Relaxed structures: GeSb2Se2Te2

In a sheet of GeSb2Se2Te2, every Sb atom was replaced by Sc or Bi. Each began in the structure of GeSb2Se2Te2, and the atoms and the in-plane lattice relaxed within its symmetry.

A sheet of GeSb2Se2Te2, relaxed in rVV10 (VASP):
14
Lattice="7.2308 0 0 0 4.1863 0 0 0 24.1564" pbc="T T F"
Te 3.624 2.093 6.376
Se 7.189 0 6.721
Sb 2.35 0 8.102
Sb 6.047 2.093 8.344
Te 1.234 2.093 10.306
Te 4.789 0 10.416
Sb 0.016 0 12.385
Sb 3.566 2.093 12.6
Se 2.397 0 14.126
Te 6.051 2.093 14.243
Ge 4.822 0 16.541
Ge 1.253 2.093 16.501
Se 0.032 0 17.713
Se 3.629 2.093 17.765

A sheet of GeSc2Se2Te2, relaxed in rVV10 (VASP):
14
Lattice="6.9473 0 0 0 4.0216 0 0 0 24.3328" pbc="T T F"
Te 3.466 2.011 6.805
Se 6.926 0 7.143
Sc 2.273 0 8.427
Sc 5.806 2.011 8.421
Te 4.614 0 10.429
Te 1.154 2.011 10.417
Sc 0.036 0 12.369
Sc 3.415 2.011 12.419
Se 2.303 0 13.74
Te 5.785 2.011 14.016
Ge 1.208 2.011 16.621
Ge 4.639 0 16.673
Se 0.032 0 17.932
Se 3.501 2.011 18.005

A sheet of GeBi2Se2Te2, relaxed in rVV10 (VASP):
14
Lattice="7.3673 0 0 0 4.2612 0 0 0 25.1513" pbc="T T F"
Te 3.684 2.131 6.809
Se 7.341 0 7.115
Bi 2.422 0 8.635
Bi 6.147 2.131 8.701
Te 1.233 2.131 10.827
Te 4.894 0 10.898
Bi 0.041 0 13.024
Bi 3.636 2.131 13.073
Se 2.449 0 14.693
Te 6.14 2.131 14.858
Ge 4.917 0 17.121
Ge 1.265 2.131 17.073
Se 0.026 0 18.254
Se 3.694 2.131 18.288
